Relaxed structures: Cs2Sr2AsSb

In Cs2Sr2AsSb, every Sr atom was replaced by Ca, Ba or Eu. Each began in the structure of Cs2Sr2AsSb, and the atoms and the lattice relaxed within its symmetry.

Cs2Sr2AsSb (P4mm), relaxed in PBEsol (VASP):
{"group": "P4mm", "cell": {"a": 5.518, "c": 8.498}, "sites": [["As", "1b", 0.5, 0.5, 0.8127], ["Cs", "1a", 0, 0, 0.9978], ["Cs", "1b", 0.5, 0.5, 0.2504], ["Sb", "1a", 0, 0, 0.4299], ["Sr", "2c", 0, 0.5, 0.6398]]}

Cs2Sr2AsSb (P4mm), relaxed in LDA (GPAW):
{"group": "P4mm", "cell": {"a": 5.421, "c": 8.348}, "sites": [["As", "1b", 0.5, 0.5, 0.8166], ["Cs", "1a", 0, 0, 0.9964], ["Cs", "1b", 0.5, 0.5, 0.2498], ["Sb", "1a", 0, 0, 0.4274], ["Sr", "2c", 0, 0.5, 0.6402]]}

Cs2Ca2AsSb (P4mm), relaxed in PBEsol (VASP):
{"group": "P4mm", "cell": {"a": 5.252, "c": 8.45}, "sites": [["As", "1b", 0.5, 0.5, 0.8042], ["Ca", "2c", 0, 0.5, 0.6393], ["Cs", "1a", 0, 0, 0.9929], ["Cs", "1b", 0.5, 0.5, 0.2571], ["Sb", "1a", 0, 0, 0.4378]]}

Cs2Ba2AsSb (P4mm), relaxed in LDA (GPAW):
{"group": "P4mm", "cell": {"a": 5.624, "c": 8.45}, "sites": [["As", "1b", 0.5, 0.5, 0.8293], ["Ba", "2c", 0, 0.5, 0.641], ["Cs", "1a", 0, 0, 0.996], ["Cs", "1b", 0.5, 0.5, 0.2472], ["Sb", "1a", 0, 0, 0.4162]]}

Cs2Eu2AsSb (P4mm), spin-polarized, relaxed in r2SCAN (VASP):
{"group": "P4mm", "cell": {"a": 5.452, "c": 8.673}, "sites": [["As", "1b", 0.5, 0.5, 0.8069], ["Cs", "1a", 0, 0, 0.9962], ["Cs", "1b", 0.5, 0.5, 0.2518], ["Eu", "2c", 0, 0.5, 0.6407], ["Sb", "1a", 0, 0, 0.4342]]}

Cs2Ca2AsSb (P4mm), held on the lattice of Cs2Sr2AsSb, relaxed in PBEsol (VASP):
{"group": "P4mm", "cell": {"a": 5.518, "c": 8.498}, "sites": [["As", "1b", 0.5, 0.5, 0.7853], ["Ca", "2c", 0, 0.5, 0.6379], ["Cs", "1a", 0, 0, 0.9917], ["Cs", "1b", 0.5, 0.5, 0.2679], ["Sb", "1a", 0, 0, 0.4499]]}

Cs2Ca2AsSb (P4mm), held on the lattice of Cs2Sr2AsSb, relaxed in r2SCAN (VASP):
{"group": "P4mm", "cell": {"a": 5.596, "c": 8.638}, "sites": [["As", "1b", 0.5, 0.5, 0.7834], ["Ca", "2c", 0, 0.5, 0.6377], ["Cs", "1a", 0, 0, 0.9925], ["Cs", "1b", 0.5, 0.5, 0.2663], ["Sb", "1a", 0, 0, 0.453]]}
